Relaxed structures: Ti4ZnInN2

One point defect at a time was put into Ti4ZnInN2: Zn-on-In antisite; Ti interstitial. The perfect cell has 32 atoms. Its lattice was held, and the atoms relaxed.

A neutral Zn-on-In antisite in Ti4ZnInN2 (P-6m2), 32-atom cell, relaxed in r2SCAN:
{"group": "P-6m2", "cell": {"a": 6.086, "c": 13.619}, "sites": [["In", "3k", 0.0007, 0.5004, 0.5], ["N", "2i", "2/3", "1/3", 0.2446], ["N", "6n", 0.1666, 0.3332, 0.243], ["Ti", "2g", 0, 0, 0.1611], ["Ti", "2h", "1/3", "2/3", 0.3244], ["Ti", "6n", 0.3299, 0.1649, 0.3258], ["Ti", "6n", 0.5004, 0.0008, 0.1617], ["Zn", "1b", 0, 0, 0.5], ["Zn", "1c", "1/3", "2/3", 0], ["Zn", "3j", 0.3349, 0.1675, 0]]}

A neutral Zn-on-In antisite in Ti4ZnInN2 (P-6m2), 32-atom cell, relaxed in PBEsol:
{"group": "P-6m2", "cell": {"a": 6.054, "c": 13.5}, "sites": [["In", "3k", 0.0008, 0.5004, 0.5], ["N", "2i", "2/3", "1/3", 0.2446], ["N", "6n", 0.1666, 0.3332, 0.2431], ["Ti", "2g", 0, 0, 0.1617], ["Ti", "2h", "1/3", "2/3", 0.3241], ["Ti", "6n", 0.3303, 0.1651, 0.3255], ["Ti", "6n", 0.5004, 0.0008, 0.1622], ["Zn", "1b", 0, 0, 0.5], ["Zn", "1c", "1/3", "2/3", 0], ["Zn", "3j", 0.3345, 0.1672, 0]]}

A neutral Ti interstitial in Ti4ZnInN2 (P-6m2), 32-atom cell, relaxed in r2SCAN:
33
Lattice="6.0861 0 0 -3.0431 5.2707 0 0 0 13.6185" pbc="T T T"
Ti 2.167 0.314 0
Zn 4.66 0.727 0
Zn 1.267 2.717 0
Zn -1.075 2.992 0
Zn 3.059 4.211 0
Ti -0.009 1.712 2.207
Ti 3.027 1.76 2.162
Ti 1.437 4.39 2.208
Ti -1.544 4.372 2.301
N 4.534 0.861 3.344
N 2.979 3.512 3.348
N 1.501 0.869 3.371
N -0.024 3.482 3.359
Ti 1.493 2.62 4.443
Ti 4.523 2.612 4.442
Ti -0.023 5.264 4.46
Ti 2.998 5.262 4.459
In -0.034 1.749 6.809
In 3.013 1.743 6.809
In -1.556 4.374 6.809
In 1.49 4.372 6.809
Ti 1.493 2.62 9.176
Ti 4.523 2.612 9.176
Ti -0.023 5.264 9.158
Ti 2.998 5.262 9.16
N 1.501 0.869 10.248
N 4.534 0.861 10.275
N -0.024 3.482 10.259
N 2.979 3.512 10.271
Ti -1.544 4.372 11.318
Ti -0.009 1.712 11.412
Ti 1.437 4.39 11.41
Ti 3.027 1.76 11.456

A neutral Ti interstitial in Ti4ZnInN2 (P-6m2), 32-atom cell, relaxed in PBEsol:
33
Lattice="6.0539 0 0 -3.0269 5.2428 0 0 0 13.4997" pbc="T T T"
Ti 2.128 0.309 0
Zn 4.61 0.715 0
Zn 1.258 2.697 0
Zn -1.068 2.975 0
Zn 3.035 4.184 0
Ti 3.012 1.753 2.147
Ti -0.01 1.704 2.194
Ti 1.436 4.363 2.197
Ti -1.535 4.35 2.28
N 1.497 0.867 3.336
N 4.51 0.858 3.312
N -0.022 3.464 3.329
N 2.967 3.493 3.317
Ti 1.487 2.606 4.402
Ti 4.5 2.6 4.399
Ti -0.021 5.236 4.415
Ti 2.986 5.236 4.414
In -0.032 1.741 6.75
In 3.001 1.733 6.75
In -1.546 4.352 6.75
In 1.485 4.352 6.75
Ti 1.487 2.606 9.097
Ti 4.5 2.6 9.101
Ti -0.021 5.236 9.084
Ti 2.986 5.236 9.085
N 1.497 0.867 10.163
N 4.51 0.858 10.188
N -0.022 3.464 10.17
N 2.967 3.493 10.183
Ti -1.535 4.35 11.219
Ti -0.01 1.704 11.306
Ti 1.436 4.363 11.303
Ti 3.012 1.753 11.353
